Crystal record: WReSe4 (P21/m)

WReSe4 was derived from MoReSe4 (P21/m; itself made from MoTe2 by substitution) by replacing Mo by W.

Structure relaxed by PBE+D3(BJ) in the program VASP.

Computing times, on virtual CPUs of a shared server
Method | k-points | One run
PBE+D3(BJ) (VASP) | 5×9×3 | 5.6 min on 2 CPUs
r2SCAN+rVV10 (VASP) | 5×9×3 | 6.9 min on 8 CPUs
One run is the wall time to compute the 12-atom cell from scratch, at fixed geometry with those k-points, plus any analysis of its bands, orbitals and charges, which differs between methods.

A machine-learned potential finds that this structure, once disturbed, distorts and gains at least 34 meV per atom. The density of states is a broadened average over interpolated bands, and can be 20% or more from the value at the Fermi level itself.

Property | PBE+D3(BJ)
Formation energy (eV/atom) | −0.362
Volume per atom (Å³) | 20.21
Density of states within 0.4 eV of E_F (states/eV per atom) | 0.32

It has no band gap in PBE+D3(BJ), and the states at the Fermi level are mainly Re d and Se p. Local-orbital optB88-vdW in the program CP2K disagrees on the volume per atom, giving 21.83 Å³.

data_WReSe4
_symmetry_space_group_name_H-M 'P21/m'
_symmetry_Int_Tables_number 11
_cell_length_a 5.893
_cell_length_b 3.275
_cell_length_c 12.629
_cell_angle_alpha 90
_cell_angle_beta 95.85
_cell_angle_gamma 90
loop_
_atom_site_label
_atom_site_fract_x
_atom_site_fract_y
_atom_site_fract_z
Se1 0.4539 0.25 0.6458
Se2 0.6017 0.25 0.1117
Se3 0.114 0.75 0.1504
Se4 0.0497 0.25 0.3909
W1 0.1926 0.25 0.0069
Re1 0.6931 0.25 0.4968